Relaxed structures: Cs2Tl3Cl5

Films of Cs2Tl3Cl5 with (010) faces were cut to different thicknesses. Each has the bulk's composition, and bare surfaces. Indices refer to the conventional cell of the ordered crystal (C2/m). The in-plane lattice was held at the bulk's, and all atoms relaxed.

Cs2Tl3Cl5 (C2/m), relaxed in PBEsol:
{"group": "C2/m", "cell": {"a": 16.452, "b": 4.554, "c": 11.742, "beta": 125.94}, "sites": [["Cl", "2d", 0, 0.5, 0.5], ["Cl", "4i", 0.0943, 0.5, 0.9166], ["Cl", "4i", 0.2049, 0, 0.3039], ["Cs", "4i", 0.1679, 0, 0.7652], ["Tl", "2a", 0, 0, 0], ["Tl", "4i", 0.1139, 0.5, 0.3696]]}

Cs2Tl3Cl5 (C2/m), relaxed in r2SCAN:
{"group": "C2/m", "cell": {"a": 16.795, "b": 4.588, "c": 11.963, "beta": 126.13}, "sites": [["Cl", "2d", 0, 0.5, 0.5], ["Cl", "4i", 0.0944, 0.5, 0.9168], ["Cl", "4i", 0.2047, 0, 0.3044], ["Cs", "4i", 0.1682, 0, 0.7654], ["Tl", "2a", 0, 0, 0], ["Tl", "4i", 0.1133, 0.5, 0.3698]]}

The (010) surface of Cs2Tl3Cl5 (C2/m), 4.6 Å film, relaxed in HSE06:
20
Lattice="13.8153 -0.0596 0 -1.9115 11.932 0 0 0 15.2772" pbc="T T F"
Cs 3.902 1.108 6.434
Tl 5.952 5.936 6.442
Cs 8.002 10.765 6.434
Tl 11.839 3.485 6.53
Tl 0.065 8.387 6.53
Cl 8.814 4.498 6.911
Cl 3.09 7.374 6.911
Cl 0.822 2.205 7.075
Cl 11.082 9.668 7.075
Cl 6.908 -0.03 7.194
Cl -0.956 5.966 8.084
Cl 5.13 3.732 8.202
Cl 6.774 8.141 8.202
Cl 10.953 1.378 8.366
Cl 0.95 10.494 8.366
Tl 7.928 2.392 8.747
Tl 3.976 9.481 8.747
Tl 0 0 8.835
Cs 2.05 4.829 8.843
Cs 9.853 7.044 8.843

The (010) surface of Cs2Tl3Cl5 (C2/m), 4.6 Å film, relaxed in PBEsol:
20
Lattice="13.482 -0.0008 0 -1.8159 11.6003 0 0 0 15.2772" pbc="T T F"
Cs 3.808 1.081 6.417
Tl 5.833 5.8 6.43
Cs 7.858 10.519 6.417
Tl 11.554 3.434 6.495
Tl 0.112 8.166 6.495
Cl 8.617 4.411 6.921
Cl 3.049 7.188 6.921
Cl 0.798 2.161 7.108
Cl 10.869 9.438 7.108
Cl 6.741 0 7.298
Cl -0.908 5.8 7.979
Cl 5.035 3.639 8.17
Cl 6.631 7.961 8.17
Cl 10.698 1.388 8.356
Cl 0.968 10.212 8.356
Tl 0 0 8.847
Tl 7.761 2.365 8.782
Tl 3.905 9.234 8.782
Cs 2.025 4.719 8.86
Cs 9.641 6.881 8.86

The (010) surface of Cs2Tl3Cl5 (C2/m), 4.6 Å film, relaxed in r2SCAN:
20
Lattice="13.7208 0.0305 0 -1.8211 11.8204 0 0 0 15.2772" pbc="T T F"
Cs 3.878 1.111 6.395
Tl 5.95 5.925 6.38
Cs 8.022 10.74 6.395
Tl 11.774 3.522 6.473
Tl 0.125 8.329 6.473
Cl 8.776 4.498 6.936
Cl 3.124 7.353 6.936
Cl 0.808 2.181 7.137
Cl 11.092 9.67 7.137
Cl 6.86 0.015 7.309
Cl -0.911 5.91 7.968
Cl 5.142 3.745 8.141
Cl 6.758 8.106 8.141
Cl 10.895 1.458 8.341
Cl 1.005 10.393 8.341
Tl 7.896 2.434 8.804
Tl 4.003 9.417 8.804
Tl 0 0 8.897
Cs 2.072 4.815 8.883
Cs 9.828 7.036 8.883

The (010) surface of Cs2Tl3Cl5 (C2/m), 6.8 Å film, relaxed in HSE06:
30
Lattice="13.8153 -0.0596 0 -1.9115 11.932 0 0 0 17.5544" pbc="T T F"
Tl 12.053 3.229 6.118
Tl -0.149 8.643 6.118
Cl 8.765 4.625 6.441
Cl 3.139 7.247 6.441
Cl 0.973 2.243 6.625
Tl 5.952 5.936 6.636
Cl 10.931 9.63 6.625
Cs 4.089 1.106 6.713
Cl -0.956 5.966 6.728
Cs 7.815 10.766 6.713
Tl 0 0 8.777
Cl 6.908 -0.03 8.777
Cl 10.953 1.328 8.777
Tl 8.209 2.894 8.777
Cl 4.999 3.828 8.777
Cs 1.666 4.996 8.777
Cs 10.237 6.876 8.777
Cl 6.905 8.045 8.777
Tl 3.695 8.978 8.777
Cl 0.951 10.545 8.777
Cs 4.089 1.106 10.841
Cl -0.956 5.966 10.827
Cs 7.815 10.766 10.841
Cl 0.973 2.243 10.929
Tl 5.952 5.936 10.918
Cl 10.931 9.63 10.929
Cl 8.765 4.625 11.114
Cl 3.139 7.247 11.114
Tl 12.053 3.229 11.436
Tl -0.149 8.643 11.436

The (010) surface of Cs2Tl3Cl5 (C2/m), 6.8 Å film, relaxed in PBEsol:
30
Lattice="13.482 -0.0008 0 -1.8159 11.6003 0 0 0 17.5544" pbc="T T F"
Tl 11.69 3.175 6.203
Tl -0.024 8.424 6.203
Cl 8.623 4.542 6.476
Cl 3.043 7.057 6.476
Cl 0.944 2.163 6.687
Cl -0.908 5.8 6.748
Tl 5.833 5.8 6.715
Cl 10.722 9.437 6.687
Cs 3.988 1.042 6.754
Cs 7.678 10.557 6.754
Tl 0 0 8.777
Cl 6.741 0 8.777
Cl 10.704 1.427 8.777
Tl 7.996 2.875 8.777
Cl 4.88 3.74 8.777
Cs 1.614 4.845 8.777
Cs 10.052 6.754 8.777
Cl 6.786 7.859 8.777
Tl 3.67 8.725 8.777
Cl 0.962 10.172 8.777
Cs 3.988 1.042 10.801
Cl -0.908 5.8 10.807
Tl 5.833 5.8 10.839
Cs 7.678 10.557 10.801
Cl 0.944 2.163 10.868
Cl 10.722 9.437 10.868
Cl 8.623 4.542 11.078
Cl 3.043 7.057 11.078
Tl 11.69 3.175 11.351
Tl -0.024 8.424 11.351

The (010) surface of Cs2Tl3Cl5 (C2/m), 6.8 Å film, relaxed in r2SCAN:
30
Lattice="13.7208 0.0305 0 -1.8211 11.8204 0 0 0 17.5544" pbc="T T F"
Tl 11.93 3.276 6.158
Tl -0.03 8.575 6.158
Cl 8.791 4.657 6.469
Cl 3.109 7.194 6.469
Cs 4.071 1.071 6.732
Cl 0.968 2.211 6.666
Cl -0.911 5.91 6.716
Tl 5.95 5.925 6.672
Cl 10.931 9.64 6.666
Cs 7.829 10.78 6.732
Tl 0 0 8.777
Cl 6.86 0.015 8.777
Cl 10.906 1.492 8.777
Tl 8.155 2.954 8.777
Cl 4.991 3.853 8.777
Cs 1.656 4.943 8.777
Cs 10.244 6.908 8.777
Cl 6.909 7.998 8.777
Tl 3.745 8.897 8.777
Cl 0.994 10.359 8.777
Cs 4.071 1.071 10.822
Cl -0.911 5.91 10.839
Cs 7.829 10.78 10.822
Cl 0.968 2.211 10.888
Tl 5.95 5.925 10.882
Cl 10.931 9.64 10.888
Cl 8.791 4.657 11.086
Cl 3.109 7.194 11.086
Tl 11.93 3.276 11.397
Tl -0.03 8.575 11.397

The (010) surface of Cs2Tl3Cl5 (C2/m), 9.1 Å film, relaxed in HSE06:
40
Lattice="13.8153 -0.0596 0 -1.9115 11.932 0 0 0 19.8315" pbc="T T F"
Cs 3.956 1.183 6.29
Tl 11.831 3.368 6.307
Tl 0.073 8.505 6.307
Cs 7.947 10.689 6.29
Tl 5.952 5.936 6.639
Cl 0.8 2.246 6.816
Cl 11.103 9.627 6.816
Cl 8.788 4.502 6.874
Cl 3.116 7.37 6.874
Cl 6.908 -0.03 7.297
Cl -0.956 5.966 7.468
Cl 10.881 1.242 8.375
Cl 4.991 3.674 8.391
Cl 6.912 8.199 8.391
Cl 1.023 10.631 8.375
Tl 0 0 8.686
Tl 7.966 2.515 8.822
Tl 3.938 9.357 8.822
Cs 1.836 4.862 8.914
Cs 10.068 7.01 8.914
Cs 4.116 1.074 10.917
Cs 7.787 10.798 10.917
Tl 11.801 3.362 11.009
Tl 0.103 8.511 11.009
Tl 5.952 5.936 11.145
Cl 0.96 2.263 11.44
Cl 10.943 9.61 11.44
Cl 8.886 4.635 11.456
Cl 3.018 7.238 11.456
Cl 6.908 -0.03 12.363
Cl -0.956 5.966 12.535
Cl 10.979 1.375 12.958
Cl 5.151 3.691 13.015
Cl 6.752 8.182 13.015
Cl 0.924 10.498 12.958
Tl 0 0 13.193
Tl 7.936 2.509 13.525
Cs 1.996 4.753 13.541
Cs 9.908 7.119 13.541
Tl 3.967 9.364 13.525

The (010) surface of Cs2Tl3Cl5 (C2/m), 9.1 Å film, relaxed in PBEsol:
40
Lattice="13.482 -0.0008 0 -1.8159 11.6003 0 0 0 19.8315" pbc="T T F"
Cs 3.872 1.166 6.37
Tl 11.529 3.304 6.392
Tl 0.137 8.296 6.392
Cs 7.794 10.434 6.37
Tl 5.833 5.8 6.724
Cl 0.777 2.179 6.986
Cl 8.603 4.404 7.037
Cl 3.063 7.196 7.037
Cl 10.889 9.421 6.986
Cl 6.741 0 7.535
Cl -0.908 5.8 7.458
Cl 10.61 1.247 8.419
Cl 4.883 3.599 8.431
Cl 6.783 8 8.431
Cl 1.056 10.353 8.419
Tl 0 0 8.844
Tl 7.774 2.494 8.995
Cs 1.763 4.75 9.024
Cs 9.903 6.85 9.024
Tl 3.892 9.105 8.995
Cs 4.07 1.05 10.808
Tl 11.541 3.305 10.837
Tl 0.125 8.295 10.837
Cs 7.596 10.549 10.808
Tl 5.833 5.8 10.987
Cl 0.95 2.201 11.401
Cl 8.705 4.552 11.412
Cl 2.961 7.047 11.412
Cl 10.716 9.399 11.401
Cl -0.908 5.8 12.297
Cl 6.741 0 12.373
Cl 10.712 1.395 12.794
Cl 5.056 3.621 12.846
Cl 6.61 7.978 12.846
Cl 0.954 10.204 12.794
Tl 0 0 13.108
Tl 7.786 2.495 13.439
Tl 3.88 9.104 13.439
Cs 1.961 4.634 13.461
Cs 9.705 6.965 13.461

The (010) surface of Cs2Tl3Cl5 (C2/m), 9.1 Å film, relaxed in r2SCAN:
40
Lattice="13.7208 0.0305 0 -1.8211 11.8204 0 0 0 19.8315" pbc="T T F"
Cs 3.937 1.201 6.305
Cs 7.962 10.65 6.305
Tl 11.753 3.417 6.376
Tl 0.147 8.434 6.376
Tl 5.95 5.925 6.672
Cl 0.786 2.225 7.007
Cl 11.113 9.626 7.007
Cl 8.755 4.502 7.105
Cl 3.145 7.349 7.105
Cl 6.86 0.015 7.514
Cl -0.911 5.91 7.5
Cl 10.803 1.3 8.372
Cl 4.988 3.687 8.384
Cl 6.912 8.164 8.384
Cl 1.097 10.551 8.372
Tl 0 0 8.878
Tl 7.909 2.542 9.042
Tl 3.991 9.309 9.042
Cs 1.815 4.837 9.084
Cs 10.085 7.014 9.084
Cs 4.135 1.089 10.748
Cs 7.765 10.762 10.748
Tl 11.762 3.414 10.79
Tl 0.138 8.437 10.79
Tl 5.95 5.925 10.954
Cl 0.962 2.238 11.448
Cl 10.938 9.613 11.448
Cl 8.868 4.656 11.46
Cl 3.032 7.195 11.46
Cl 6.86 0.015 12.331
Cl -0.911 5.91 12.318
Cl 10.916 1.454 12.726
Cl 0.984 10.397 12.726
Cl 5.163 3.7 12.824
Cl 6.736 8.151 12.824
Tl 0 0 13.159
Tl 7.918 2.539 13.455
Cs 2.013 4.724 13.526
Cs 9.887 7.127 13.526
Tl 3.982 9.312 13.455
